Relaxed structures: Sc3AlN4

One point defect at a time was put into Sc3AlN4: N vacancy (next to 1 Al and 5 Sc); Sc-on-Al antisite; N interstitial. The perfect cell has 32 atoms. Its lattice was held, and the atoms relaxed.

A neutral N vacancy (next to 1 Al and 5 Sc) in Sc3AlN4 (I4/mmm), 32-atom cell, spin-polarized, relaxed in PBE:
{"group": "I4mm", "cell": {"a": 6.29, "c": 17.532}, "sites": [["Al", "2a", 0, 0, 0.2448], ["Al", "2a", 0, 0, 0.7488], ["Al", "4b", 0, 0.5, 0.4998], ["N", "2a", 0, 0, 0.1302], ["N", "2a", 0, 0, 0.6311], ["N", "2a", 0, 0, 0.8697], ["N", "4b", 0, 0.5, 0.1196], ["N", "4b", 0, 0.5, 0.3803], ["N", "8c", 0.2487, 0.2487, 0.4994], ["N", "8c", 0.2491, 0.2491, 0.2506], ["Sc", "2a", 0, 0, 0.001], ["Sc", "2a", 0, 0, 0.5062], ["Sc", "4b", 0, 0.5, 0.2499], ["Sc", "8c", 0.2453, 0.2453, 0.8746], ["Sc", "8c", 0.2494, 0.2494, 0.1251]]}

A neutral Sc-on-Al antisite in Sc3AlN4 (I4/mmm), 32-atom cell, relaxed in PBE:
{"group": "I4/mmm", "cell": {"a": 6.29, "c": 17.532}, "sites": [["Al", "2b", 0, 0, 0.5], ["Al", "4d", 0, 0.5, 0.25], ["N", "4e", 0, 0, 0.1251], ["N", "4e", 0, 0, 0.3789], ["N", "8f", 0.25, 0.25, 0.25], ["N", "8g", 0, 0.5, 0.1305], ["N", "8h", 0.2449, 0.2449, 0.5], ["Sc", "2a", 0, 0, 0], ["Sc", "4c", 0, 0.5, 0], ["Sc", "4e", 0, 0, 0.2504], ["Sc", "16m", 0.249, 0.249, 0.3738]]}

A neutral N interstitial in Sc3AlN4 (I4/mmm), 32-atom cell, relaxed in PBE:
33
Lattice="4.448 -4.448 0 4.448 4.448 0 0 4.448 8.7661" pbc="T T T"
Al 6.631 -2.254 0.001
N 4.352 -2.225 0.011
Sc 4.385 -0.006 0.002
Sc 8.839 -0.004 0.004
N 2.147 0.053 0.007
Al 6.63 2.177 0.001
Sc 4.374 -2.255 2.134
N 2.137 2.217 2.115
Sc 4.384 2.212 2.137
N 6.596 2.204 2.07
Sc 2.178 -0.012 2.192
Sc 6.591 -0.017 2.172
N 4.38 0.062 2.193
N 4.364 4.403 2.247
N 4.178 -1.591 4.137
Al 4.408 4.244 4.349
N 6.568 0 4.386
Al 4.488 0.224 4.433
Sc 2.153 2.22 4.392
N 4.376 2.219 4.385
Sc 6.612 2.216 4.374
N 6.532 4.442 4.382
N 4.525 6.102 4.604
N 4.398 0.04 6.514
Sc 4.379 2.233 6.633
N 4.383 4.389 6.558
Sc 6.593 4.447 6.574
Sc 2.181 4.456 6.596
Sc 4.388 6.698 6.639
N 2.162 2.239 6.692
N 6.623 2.234 6.658
N 6.61 4.456 8.759
N 4.359 6.672 8.756
